Magnetic moments of V6Ni6B (Fd-3m)

The starting structure is that of W6Ni6C (Fd-3m), with W replaced by V, and C replaced by B.

VASP relaxed the atoms and the lattice in PBE, with PBE PAW potentials (B, V_pv, Ni_pv), a 520 eV cutoff, Gaussian smearing of 0.1 eV and 4×4×4 k-points along the computed cell's own vectors. The spins are collinear and spin–orbit coupling is left out, so no moment has an orbital part. An atom's moment is the part within a sphere round it, so the atoms' moments needn't add up to the cell's.

Computing times, on virtual CPUs of a shared Intel Xeon server
Method | k-points | Work | Runs | Total CPU time
PBE (VASP) | 4×4×4 | 1 cell of 26 atoms, relaxed | 2 | 71 min
A total includes any relaxation, mostly from another method's geometry, and further runs for band edges, spin states, other properties or references, whose cells and meshes can differ.

The PBE formation energy is against the pure elements, each relaxed by the same method, and has no fitted corrections. In a test on known compounds, such values lay typically 0.05 eV per atom from measured enthalpies, and over 0.18 in one case of ten. It doesn't show whether the crystal is stable against other compounds.

The crystal is cubic (Fd-3m). Its 26-atom cell in POSCAR format:
V6Ni6B
1.0
0 5.3443 5.3443
5.3443 0 5.3443
5.3443 5.3443 0
B V Ni
2 12 12
Direct
0.75 0.75 0.75
0.5 0.5 0.5
0.5505 0.5505 0.9495
0.9495 0.5505 0.9495
0.5505 0.9495 0.9495
0.9495 0.9495 0.5505
0.5505 0.9495 0.5505
0.9495 0.5505 0.5505
0.6995 0.6995 0.3005
0.3005 0.6995 0.3005
0.6995 0.3005 0.3005
0.3005 0.3005 0.6995
0.6995 0.3005 0.6995
0.3005 0.6995 0.6995
0.912 0.912 0.264
0.912 0.264 0.912
0.264 0.912 0.912
0.912 0.912 0.912
0.338 0.338 0.986
0.338 0.986 0.338
0.986 0.338 0.338
0.338 0.338 0.338
0.125 0.125 0.625
0.125 0.625 0.125
0.625 0.125 0.125
0.125 0.125 0.125

Spin moments in μB, in the same order of atoms:
PBE: 0.00 0.00 0.00 0.00 0.00 0.00 0.00 0.00 0.00 0.00 0.00 0.00 0.00 0.00 0.00 0.00 0.00 0.00 0.00 0.00 0.00 0.00 0.00 0.00 0.00 0.00

Property | Method and value
Net spin moment of the 26-atom cell | PBE gives 0.00 μB
Formation energy | PBE gives −0.142 eV/atom
Volume | PBE gives 11.74 Å³ per atom

In PBE the state given has no atom with a moment of 0.1 μB or more, and no gap or one of under 0.1 eV. Its spins started with sizes of 2.5 μB on V and 1.5 μB on Ni. The crystal was relaxed from a start with parallel spins. No antiparallel start was tried, and one might keep its moments. The relaxation kept the symmetry of the atoms and their starting spins. Any distortions of under 0.02 Å were then averaged out.